Trigonal K3TmV2O8 from first principles

The starting structure is Crystallography Open Database 4331330.

VASP relaxed the atoms and the lattice in PBE+U, with PBE PAW potentials (O, K_sv, V_pv, Tm_3), a 520 eV cutoff, Gaussian smearing of 0.05 eV, U = 3.25 eV on V d and 5×5×3 k-points along the computed cell's own vectors. r2SCAN was run once at that geometry, with no U, from the same starting spins. The spins are collinear and spin–orbit coupling is left out, so no moment has an orbital part. An atom's moment is the part within a sphere round it, so the atoms' moments needn't add up to the cell's.

Computing times, on virtual CPUs of a shared Intel Xeon server
Method | k-points | Work | Runs | Total CPU time
PBE+U (VASP) | 5×5×3 | 1 cell of 14 atoms, relaxed | 5 | 1.8 h
r2SCAN (VASP) | 5×5×3 | 1 cell of 14 atoms, fixed geometry | 1 | 14 min
A total includes any relaxation, mostly from another method's geometry, and further runs for band edges, spin states, other properties or references, whose cells and meshes can differ.

The 4f electrons of Tm are frozen in the core, as in Tm³⁺, so no computed moment includes theirs. By Hund's rules the free ion has 7 μB, from spin and orbit together, and a crystal's field can lower that. The PBE+U formation energy is against the pure elements, each relaxed by the same method but with no U on V. It includes the fitted corrections of Wang et al. (2021) that the Materials Project uses: −0.687 eV for each O and −1.700 eV for each V. In a test on known compounds, such values lay typically 0.05 eV per atom from measured enthalpies, and over 0.18 in one case of ten. It doesn't show whether the crystal is stable against other compounds.

The crystal is trigonal (P-3m1). Its 14-atom cell in extended XYZ format, in Å:
14
Lattice="5.9711 0 0 -2.9856 5.1711 0 0 0 7.6622" pbc="T T T"
O 2.986 1.724 0.211
O 0 3.447 7.451
O -1.435 4.276 5.155
O 0 1.79 5.155
O 1.435 4.276 5.155
O 4.421 0.895 2.507
O 1.55 0.895 2.507
O 2.986 3.381 2.507
K 2.986 1.724 5.287
K 0 3.447 2.375
K 0 0 0
V 2.986 1.724 1.891
V 0 3.447 5.771
Tm 0 0 3.831

Spin moments in μB, without the 4f electrons of Tm, in the same order of atoms:
PBE+U: 0.00 0.00 0.00 0.00 0.00 0.00 0.00 0.00 0.00 0.00 0.00 0.00 0.00 0.00
r2SCAN: 0.00 0.00 0.00 0.00 0.00 0.00 0.00 0.00 0.00 0.00 0.00 0.00 0.00 0.00

Property | Method and value
Net spin moment of the 14-atom cell, without the 4f electrons of Tm | PBE+U gives 0.00 μB, r2SCAN gives 0.01 μB
Formation energy | PBE+U gives −2.749 eV/atom
Volume | PBE+U gives 16.90 Å³ per atom

In PBE+U the state given has no atom with a moment of 0.1 μB or more, and a gap at the computed k-points. Its spins started with sizes of 3 μB on V. The crystal was first relaxed from a start with parallel spins, and two other patterns of signs were then tried at that geometry. Both ended with much the same moments as the first. An order that wasn't tried may lie lower. The relaxation kept the symmetry of the atoms and their starting spins. Any distortions of under 0.02 Å were then averaged out.

The measured lattice constant a is 5.8835 Å at 293 K (Kimani et al., 2012; one of 2 reports), while PBE+U gives 5.971 Å. The measured lattice constant c is 7.6085 Å at 293 K (Kimani et al., 2012; one of 2 reports), while PBE+U gives 7.662 Å.